Relaxed structures: MoNiCu

Films of MoNiCu with (11-20) faces were cut to different thicknesses. Each has the bulk's composition, and bare surfaces. The in-plane lattice was held at the bulk's, and all atoms relaxed.

The (11-20) surface of MoNiCu (P-6m2), 4.1 Å film, relaxed in r2SCAN:
6
Lattice="2.5147 0 0 0 7.1339 0 0 0 15.0493" pbc="T T F"
Cu 1.257 5.801 6.189
Ni 1.257 1.351 6.403
Mo 0 3.548 6.943
Mo 0 7.115 8.106
Ni 1.257 4.918 8.647
Cu 1.257 2.234 8.86

The (11-20) surface of MoNiCu (P-6m2), 4.1 Å film, relaxed in PBEsol:
6
Lattice="2.5076 0 0 0 7.0991 0 0 0 15.0493" pbc="T T F"
Cu 1.254 5.776 6.202
Ni 1.254 1.345 6.41
Mo 0 3.528 6.936
Mo 0 7.077 8.113
Ni 1.254 4.895 8.639
Cu 1.254 2.226 8.847

The (11-20) surface of MoNiCu (P-6m2), 6.1 Å film, relaxed in r2SCAN:
9
Lattice="2.5147 0 0 0 7.1339 0 0 0 17.0987" pbc="T T F"
Cu 1.257 5.924 6.378
Ni 1.257 1.225 6.513
Mo 0 3.556 6.634
Cu 1.257 2.358 8.549
Ni 1.257 4.793 8.549
Mo 0 7.108 8.549
Mo 0 3.556 10.465
Ni 1.257 1.225 10.586
Cu 1.257 5.924 10.721

The (11-20) surface of MoNiCu (P-6m2), 6.1 Å film, relaxed in PBEsol:
9
Lattice="2.5076 0 0 0 7.0991 0 0 0 17.0987" pbc="T T F"
Cu 1.254 5.893 6.394
Ni 1.254 1.224 6.517
Mo 0 3.536 6.64
Cu 1.254 2.346 8.549
Ni 1.254 4.768 8.549
Mo 0 7.074 8.549
Mo 0 3.536 10.459
Ni 1.254 1.224 10.582
Cu 1.254 5.893 10.705

The (11-20) surface of MoNiCu (P-6m2), 8.2 Å film, relaxed in r2SCAN:
12
Lattice="2.5147 0 0 0 7.1339 0 0 0 19.148" pbc="T T F"
Cu 1.257 5.92 6.339
Ni 1.257 1.251 6.514
Mo 0 3.558 6.648
Mo 0 7.109 8.441
Ni 1.257 4.759 8.524
Cu 1.257 2.372 8.614
Cu 1.257 5.939 10.534
Ni 1.257 1.192 10.624
Mo 0 3.542 10.707
Mo 0 7.125 12.5
Ni 1.257 4.818 12.634
Cu 1.257 2.353 12.809

The (11-20) surface of MoNiCu (P-6m2), 8.2 Å film, relaxed in PBEsol:
12
Lattice="2.5076 0 0 0 7.0991 0 0 0 19.148" pbc="T T F"
Cu 1.254 5.887 6.362
Ni 1.254 1.247 6.525
Mo 0 3.536 6.66
Ni 1.254 4.737 8.53
Mo 0 7.078 8.451
Cu 1.254 2.362 8.617
Cu 1.254 5.911 10.531
Ni 1.254 1.188 10.618
Mo 0 3.528 10.697
Mo 0 7.086 12.488
Ni 1.254 4.796 12.623
Cu 1.254 2.338 12.786

The (11-20) surface of MoNiCu (P-6m2), 10.2 Å film, relaxed in r2SCAN:
15
Lattice="2.5147 0 0 0 7.1339 0 0 0 21.1973" pbc="T T F"
Cu 1.257 5.924 6.351
Ni 1.257 1.247 6.507
Mo 0 3.563 6.65
Ni 1.257 4.77 8.537
Mo 0 7.11 8.47
Cu 1.257 2.363 8.593
Ni 1.257 1.16 10.599
Mo 0 3.573 10.599
Cu 1.257 5.95 10.599
Cu 1.257 2.363 12.604
Ni 1.257 4.77 12.66
Mo 0 7.11 12.727
Mo 0 3.563 14.547
Ni 1.257 1.247 14.69
Cu 1.257 5.924 14.846

The (11-20) surface of MoNiCu (P-6m2), 10.2 Å film, relaxed in PBEsol:
15
Lattice="2.5076 0 0 0 7.0991 0 0 0 21.1973" pbc="T T F"
Cu 1.254 5.892 6.377
Ni 1.254 1.244 6.524
Mo 0 3.541 6.665
Ni 1.254 4.748 8.546
Mo 0 7.077 8.484
Cu 1.254 2.354 8.602
Ni 1.254 1.155 10.599
Mo 0 3.556 10.599
Cu 1.254 5.921 10.599
Cu 1.254 2.354 12.595
Ni 1.254 4.748 12.651
Mo 0 7.077 12.713
Mo 0 3.541 14.532
Ni 1.254 1.244 14.673
Cu 1.254 5.892 14.82
